Ba2Lu2Se5 (Ima2)

This crystal was built from Ba2Lu2O5 (Ima2) by replacing O by Se.

Method
r2SCAN: meta-GGA DFT (VASP), gave the structure
HSE06: hybrid DFT (VASP), at the r2SCAN geometry
PBEsol: plane-wave DFT (VASP), relaxed for itself

Computing times, on virtual CPUs of a shared AMD EPYC server
Method | k-points | One run
r2SCAN (VASP) | 3×3×3 | 4.8 min on 16 CPUs
PBEsol (VASP) | 3×3×3 | 5.5 min on 8 CPUs
HSE06 (VASP) | 2×2×2 | 14 min on 16 CPUs
One run is the wall time to compute the 18-atom cell from scratch, at fixed geometry with those k-points, plus any analysis of its bands, orbitals and charges, which differs between methods.

Structure
The crystal is orthorhombic (Ima2). Its primitive cell in extended XYZ format, in Å:
18
Lattice="0 -7.4432 0 -7.9072 0 0 -3.9536 -3.7216 -10.1553" pbc="T T T"
Se -8.742 -6.753 -5.078
Se -3.119 -3.032 -5.078
Se -9.84 -5.512 -9.836
Se -2.021 -1.791 -0.32
Se -1.933 -5.512 -0.32
Se -9.928 -9.234 -9.836
Se -4.484 -7.13 -7.343
Se -7.377 -3.409 -2.812
Se -4.483 -7.13 -2.812
Se -7.377 -3.409 -7.343
Ba -4.222 -3.696 -8.088
Ba -7.639 -7.418 -2.067
Ba -4.222 -3.696 -2.067
Ba -7.639 -7.418 -8.088
Lu 0 -3.619 0
Lu -3.954 -7.341 0
Lu -8.552 -4.06 -5.078
Lu -3.309 -7.781 -5.078

Stability
At 0 K, the machine-learned potential SevenNet-0 finds no imaginary vibration in a supercell of 72 atoms.

Properties
Band gap (eV): r2SCAN gives 2.09, HSE06 gives 2.58, PBEsol gives 1.46
Formation energy (eV/atom): r2SCAN gives −2.170, PBEsol gives −1.853
Volume per atom (Å³): r2SCAN gives 33.20, PBEsol gives 32.01
Harmonic-mean electron mass (m_e): r2SCAN gives 0.416, PBEsol gives 0.372
Harmonic-mean hole mass (m_e): r2SCAN gives 0.44, PBEsol gives 0.39

In r2SCAN the gap is direct; the valence edge is mainly Se p; the conduction edge is mainly Lu d.